Relaxed structures: Ga4Al3As7

In Ga4Al3As7, one As atom in 14 (site 4 of 7) was replaced by Si, P or S. All runs used one cell of 28 atoms, in which the atoms and the lattice relaxed.

Ga4Al3As7 (Imm2), relaxed in r2SCAN:
{"group": "Imm2", "cell": {"a": 4.012, "b": 4.012, "c": 39.675}, "sites": [["Al", "2b", 0, 0.5, 0.5715], ["Al", "2b", 0, 0.5, 0.7144], ["Al", "2b", 0, 0.5, 0.9999], ["As", "2a", 0, 0, 0.0357], ["As", "2a", 0, 0, 0.1787], ["As", "2a", 0, 0, 0.3215], ["As", "2a", 0, 0, 0.4642], ["As", "2a", 0, 0, 0.6071], ["As", "2a", 0, 0, 0.75], ["As", "2a", 0, 0, 0.8928], ["Ga", "2b", 0, 0.5, 0.1429], ["Ga", "2b", 0, 0.5, 0.2858], ["Ga", "2b", 0, 0.5, 0.4284], ["Ga", "2b", 0, 0.5, 0.8571]]}

Ga4Al3As7 (Imm2), relaxed in r2SCAN+D3(BJ):
{"group": "Imm2", "cell": {"a": 3.994, "b": 3.994, "c": 39.488}, "sites": [["Al", "2a", 0, 0, 0.5715], ["Al", "2a", 0, 0, 0.7144], ["Al", "2a", 0, 0, 0.9999], ["As", "2b", 0, 0.5, 0.0357], ["As", "2b", 0, 0.5, 0.1787], ["As", "2b", 0, 0.5, 0.3215], ["As", "2b", 0, 0.5, 0.4642], ["As", "2b", 0, 0.5, 0.6071], ["As", "2b", 0, 0.5, 0.75], ["As", "2b", 0, 0.5, 0.8928], ["Ga", "2a", 0, 0, 0.1429], ["Ga", "2a", 0, 0, 0.2858], ["Ga", "2a", 0, 0, 0.4284], ["Ga", "2a", 0, 0, 0.8571]]}

Ga4Al3As7 (Imm2), relaxed in HISS:
{"group": "Imm2", "cell": {"a": 3.995, "b": 3.995, "c": 39.533}, "sites": [["Al", "2b", 0, 0.5, 0.5715], ["Al", "2b", 0, 0.5, 0.7144], ["Al", "2b", 0, 0.5, 0.9998], ["As", "2a", 0, 0, 0.0356], ["As", "2a", 0, 0, 0.1787], ["As", "2a", 0, 0, 0.3215], ["As", "2a", 0, 0, 0.4641], ["As", "2a", 0, 0, 0.6072], ["As", "2a", 0, 0, 0.7502], ["As", "2a", 0, 0, 0.8927], ["Ga", "2b", 0, 0.5, 0.143], ["Ga", "2b", 0, 0.5, 0.2859], ["Ga", "2b", 0, 0.5, 0.4283], ["Ga", "2b", 0, 0.5, 0.8571]]}

Ga4Al3As7 (Imm2), relaxed in HSE06:
{"group": "Imm2", "cell": {"a": 4.02, "b": 4.02, "c": 39.757}, "sites": [["Al", "2b", 0, 0.5, 0.5714], ["Al", "2b", 0, 0.5, 0.7143], ["Al", "2b", 0, 0.5, 0], ["As", "2a", 0, 0, 0.0357], ["As", "2a", 0, 0, 0.1787], ["As", "2a", 0, 0, 0.3214], ["As", "2a", 0, 0, 0.4644], ["As", "2a", 0, 0, 0.607], ["As", "2a", 0, 0, 0.7499], ["As", "2a", 0, 0, 0.8928], ["Ga", "2b", 0, 0.5, 0.1429], ["Ga", "2b", 0, 0.5, 0.2857], ["Ga", "2b", 0, 0.5, 0.4286], ["Ga", "2b", 0, 0.5, 0.8571]]}

Si substituting for As (site 4 of 7) in Ga4Al3As7 (Imm2), 1 in 14, relaxed in r2SCAN:
28
Lattice="-3.998 3.9992 0 -3.998 -3.9993 0 -1.999 -1.9996 19.9451" pbc="T T T"
Al -3.998 0 -0.001
Al 0 0 -0.001
As -5.997 0 1.42
As -1.999 0 1.426
Ga -5.997 -1.998 2.853
Ga -5.997 1.998 2.853
As -3.998 -2 4.281
As -3.998 2 4.281
Ga -7.953 0 5.724
Ga -4.041 0 5.724
Si -5.997 0 7.121
As -1.999 0 7.122
Ga -5.997 -1.955 8.523
Ga -5.997 1.955 8.523
As -3.998 -2 9.972
As -3.998 2 9.972
Al -7.995 0 11.395
Al -3.999 0 11.395
As -5.997 -3.999 12.82
As -5.997 0 12.823
Ga -5.997 -2 14.246
Ga -1.999 -2 14.246
As -7.996 -2 15.673
As -3.998 -2 15.674
Al -7.996 -0.001 17.092
Al -3.998 0 17.092
As -5.997 -3.999 18.518
As -5.997 0 18.519

Si substituting for As (site 4 of 7) in Ga4Al3As7 (Imm2), 1 in 14, relaxed in PBEsol:
28
Lattice="-3.9929 3.9941 0 -3.993 -3.9943 0 -1.9965 -1.9972 19.9193" pbc="T T T"
Al -3.992 0 0.003
Al -0.001 0 0.003
As -5.989 0 1.426
As -1.996 0 1.433
Ga -5.99 -1.995 2.856
Ga -5.989 1.994 2.856
As -3.993 -1.997 4.283
As -3.993 1.997 4.283
Ga -7.944 0 5.721
Ga -4.035 0 5.721
Si -5.989 0 7.111
As -1.996 0 7.112
Ga -5.989 -1.954 8.506
Ga -5.989 1.953 8.506
As -3.993 -1.997 9.949
As -3.993 1.997 9.949
Al -7.984 0 11.375
Al -3.995 0 11.375
As -5.99 -3.994 12.801
As -5.989 0 12.805
Ga -5.989 -1.998 14.225
Ga -1.997 -1.997 14.225
As -7.986 -1.997 15.648
As -3.993 -1.997 15.649
Al -7.985 -0.001 17.07
Al -3.993 0.001 17.07
As -5.99 -3.994 18.496
As -5.989 0 18.497

Si substituting for As (site 4 of 7) in Ga4Al3As7 (Imm2), 1 in 14, relaxed in HSE06:
28
Lattice="-4.0053 4.0063 0 -4.0053 -4.0063 0 -2.0026 -2.0032 19.9948" pbc="T T T"
As -6.008 0 1.415
As -2.003 0 1.42
Ga -6.008 -2.002 2.85
Ga -6.008 2.002 2.85
As -4.005 -2.003 4.286
As -4.005 2.003 4.286
Ga -7.969 0 5.731
Ga -4.046 0 5.731
Si -6.008 0 7.14
As -2.003 0 7.141
Ga -6.008 -1.96 8.555
Ga -6.008 1.96 8.555
As -8.011 -2.003 10.005
As -4.005 -2.003 10.005
Al -8.01 0 11.431
Al -4.006 0 11.431
As -6.008 -4.006 12.855
As -6.008 0 12.858
Ga -6.008 -2.003 14.286
Ga -2.003 -2.003 14.286
As -8.011 -2.003 15.716
As -4.005 -2.003 15.717
Al -4.005 -4.007 17.136
Al -4.006 0 17.136
As -6.008 -4.006 18.562
As -6.008 0 18.562
Al -6.008 -2.003 19.988
Al -2.003 -2.003 19.988

P substituting for As (site 4 of 7) in Ga4Al3As7 (Imm2), 1 in 14, relaxed in r2SCAN:
28
Lattice="-4.001 4.0008 0 -4.001 -4.0008 0 -2.0005 -2.0004 19.7861" pbc="T T T"
Al -7.996 -0.001 0.02
Al -4.007 0.001 0.02
As -6.001 0 1.449
As -2 0 1.428
Ga -6.001 -2.013 2.862
Ga -2.001 -1.987 2.862
As -4.001 -2 4.279
As -4.001 2 4.279
Ga -7.959 0 5.696
Ga -4.044 0 5.696
P -6.001 0 7.065
As -2 0 7.063
Ga -6.002 -1.958 8.432
Ga -6.001 1.958 8.432
As -4.001 -2 9.856
As -4.001 2 9.856
Al -4.012 -4.001 11.274
Al -3.99 0 11.274
As -6.001 -4.001 12.701
As -6.001 0 12.682
Ga -6.002 -1.995 14.116
Ga -6.001 1.995 14.116
As -8.002 -2 15.541
As -4.001 -2 15.538
Al -4.002 -3.999 16.958
Al -3.999 -0.002 16.958
As -6.001 -4.001 18.383
As -6.001 0 18.381

P substituting for As (site 4 of 7) in Ga4Al3As7 (Imm2), 1 in 14, relaxed in PBEsol:
28
Lattice="-3.9969 3.9966 0 -3.9969 -3.9966 0 -1.9985 -1.9983 19.7631" pbc="T T T"
Al -7.987 -0.001 0.023
Al -4.004 0.001 0.023
As -1.998 0 1.43
As -5.995 0 1.456
Ga -5.995 -2.013 2.863
Ga -1.999 -1.984 2.863
As -3.997 -1.998 4.278
As -3.997 1.998 4.277
Ga -7.948 0 5.692
Ga -4.042 0 5.692
P -5.995 0 7.056
As -1.998 0 7.054
Ga -5.995 -1.954 8.419
Ga -5.995 1.954 8.419
As -3.997 -1.998 9.838
As -3.997 1.998 9.839
Al -4.01 -3.996 11.258
Al -3.984 0 11.258
As -5.995 -3.997 12.689
As -5.995 0 12.666
Ga -5.996 -1.992 14.098
Ga -5.994 1.992 14.098
As -7.994 -1.998 15.52
As -3.997 -1.998 15.516
Al -3.999 -3.994 16.938
Al -3.995 -0.002 16.938
As -5.995 -3.997 18.364
As -5.995 0 18.36

P substituting for As (site 4 of 7) in Ga4Al3As7 (Imm2), 1 in 14, relaxed in HISS:
28
Lattice="-3.9832 3.983 0 -3.9832 -3.9831 0 -1.9916 -1.9915 19.7165" pbc="T T T"
Al -7.961 -0.001 0.023
Al -3.989 0.001 0.023
As -1.992 0 1.429
As -5.975 0 1.45
Ga -5.975 -2.004 2.856
Ga -1.992 -1.979 2.856
As -3.983 -1.992 4.266
As -3.983 1.992 4.266
Ga -7.924 0 5.676
Ga -4.026 0 5.676
P -5.975 0 7.039
As -1.992 0 7.037
Ga -5.975 -1.95 8.401
Ga -5.975 1.95 8.401
As -3.983 -1.992 9.816
As -3.983 1.992 9.816
Al -3.995 -3.983 11.232
Al -3.972 0 11.232
As -5.975 0 12.639
As -5.975 -3.983 12.658
Ga -5.976 -1.987 14.065
Ga -5.974 1.987 14.065
As -7.966 -1.992 15.482
As -3.983 -1.992 15.479
Al -3.985 -3.981 16.897
Al -3.982 -0.002 16.897
As -5.975 -3.983 18.32
As -5.975 0 18.317

P substituting for As (site 4 of 7) in Ga4Al3As7 (Imm2), 1 in 14, relaxed in HSE06:
28
Lattice="-4.0083 4.0081 0 -4.0083 -4.0081 0 -2.0041 -2.004 19.826" pbc="T T T"
Al -8.011 -0.001 0.015
Al -4.014 0.001 0.015
As -6.012 0 1.446
As -2.004 0 1.424
Ga -6.012 -2.017 2.863
Ga -2.004 -1.991 2.863
As -4.008 -2.004 4.285
As -4.008 2.004 4.285
Ga -7.973 0 5.707
Ga -4.052 0 5.707
P -6.012 0 7.08
As -2.004 0 7.079
Ga -6.012 -1.962 8.453
Ga -6.012 1.962 8.453
As -4.008 -2.004 9.881
As -4.008 2.004 9.881
Al -4.02 -4.008 11.299
Al -3.997 0 11.299
As -6.012 -4.008 12.728
As -6.012 0 12.709
Ga -6.013 -1.999 14.147
Ga -6.012 1.999 14.147
As -8.017 -2.004 15.575
As -4.008 -2.004 15.573
Al -4.01 -4.007 16.994
Al -4.007 -0.002 16.994
As -6.012 -4.008 18.419
As -6.012 0 18.416

S substituting for As (site 4 of 7) in Ga4Al3As7 (Imm2), 1 in 14, relaxed in r2SCAN:
28
Lattice="-4.0417 4.018 0 -4.042 -4.0183 0 -2.021 -2.0091 19.6967" pbc="T T T"
Al -8.081 -0.001 0.012
Al -4.045 0.001 0.012
As -6.063 0 1.429
As -2.021 0 1.417
Ga -6.063 -2.021 2.84
Ga -2.021 -1.997 2.84
As -4.042 -2.009 4.259
As -4.042 2.009 4.258
Ga -4.052 -4.019 5.654
Ga -4.032 0 5.654
S -6.063 0 7.041
As -2.021 0 7.025
Ga -6.063 -2.024 8.435
Ga -2.021 -1.994 8.435
As -4.042 -2.009 9.815
As -4.042 2.009 9.814
Al -4.058 -4.019 11.238
Al -4.026 0 11.238
As -6.063 -4.018 12.639
As -6.063 0 12.615
Ga -6.063 -2.004 14.057
Ga -6.063 2.004 14.057
As -8.084 -2.009 15.465
As -4.042 -2.009 15.465
Al -4.044 -4.018 16.879
Al -4.04 -0.001 16.879
As -6.063 -4.018 18.293
As -6.063 0 18.29

S substituting for As (site 4 of 7) in Ga4Al3As7 (Imm2), 1 in 14, relaxed in PBEsol:
28
Lattice="-4.0348 4.0138 0 -4.0342 -4.0131 0 -2.0171 -2.0066 19.6738" pbc="T T T"
Al -8.063 -0.001 0.015
Al -4.041 0.002 0.015
As -6.052 0.001 1.441
As -2.017 0 1.417
Ga -6.051 -2.023 2.84
Ga -2.017 -1.99 2.84
As -4.034 -2.006 4.255
As -4.035 2.007 4.254
Ga -4.038 -4.014 5.646
Ga -4.031 0.001 5.646
S -6.052 0.001 7.03
As -2.017 0 7.016
Ga -6.052 -2.015 8.422
Ga -2.017 -1.998 8.422
As -4.034 -2.006 9.798
As -4.035 2.007 9.797
Al -4.054 -4.014 11.223
Al -4.015 0.001 11.223
As -6.051 -4.013 12.631
As -6.052 0.001 12.597
Ga -6.052 -1.998 14.04
Ga -6.051 1.999 14.04
As -8.069 -2.006 15.445
As -4.034 -2.006 15.443
Al -4.037 -4.011 16.86
Al -4.032 -0.001 16.86
As -6.051 -4.013 18.275
As -6.052 0.001 18.269

S substituting for As (site 4 of 7) in Ga4Al3As7 (Imm2), 1 in 14, relaxed in r2SCAN+D3(BJ):
28
Lattice="-4.0201 4.0016 0 -4.0199 -4.0014 0 -2.01 -2.0007 19.5813" pbc="T T T"
Al -8.036 -0.001 0.014
Al -4.024 0.001 0.014
As -6.03 0 1.426
As -2.01 0 1.412
Ga -6.03 -2.013 2.826
Ga -2.01 -1.988 2.826
As -4.02 -2.001 4.237
As -4.02 2.001 4.237
Ga -4.028 -4.002 5.621
Ga -4.012 0 5.621
S -6.03 0 6.997
As -2.01 0 6.985
Ga -6.03 -2.012 8.381
Ga -2.01 -1.989 8.381
As -4.02 -2.001 9.753
As -4.02 2.001 9.752
Al -4.035 -4.002 11.169
Al -4.005 0.001 11.169
As -6.03 0 12.54
As -6.03 -4.001 12.565
Ga -6.03 -1.995 13.973
Ga -6.03 1.995 13.973
As -8.04 -2.001 15.375
As -4.02 -2.001 15.375
Al -4.022 -4.001 16.781
Al -4.018 0 16.781
As -6.03 -4.001 18.188
As -6.03 0 18.185

S substituting for As (site 4 of 7) in Ga4Al3As7 (Imm2), 1 in 14, relaxed in HSE06:
28
Lattice="-4.0495 4.0212 0 -4.0499 -4.0217 0 -2.0249 -2.0108 19.7434" pbc="T T T"
Al -8.096 -0.001 0.009
Al -4.053 0.001 0.009
As -6.075 0 1.427
As -2.025 0 1.414
Ga -6.074 -2.024 2.844
Ga -2.025 -1.998 2.844
As -4.05 -2.011 4.266
As -4.05 2.011 4.266
Ga -4.058 -4.022 5.671
Ga -4.042 0 5.671
As -2.025 0 7.041
S -6.075 0 7.059
Ga -6.075 -2.026 8.458
Ga -2.025 -1.996 8.458
As -4.05 -2.011 9.841
As -4.05 2.011 9.84
Al -4.066 -4.022 11.267
Al -4.033 0 11.267
As -6.075 0 12.645
As -6.075 -4.022 12.67
Ga -6.075 -2.006 14.092
Ga -6.074 2.005 14.092
As -8.099 -2.011 15.504
As -4.05 -2.011 15.504
Al -4.052 -4.021 16.921
Al -4.048 -0.001 16.921
As -6.075 -4.022 18.334
As -6.075 0 18.331
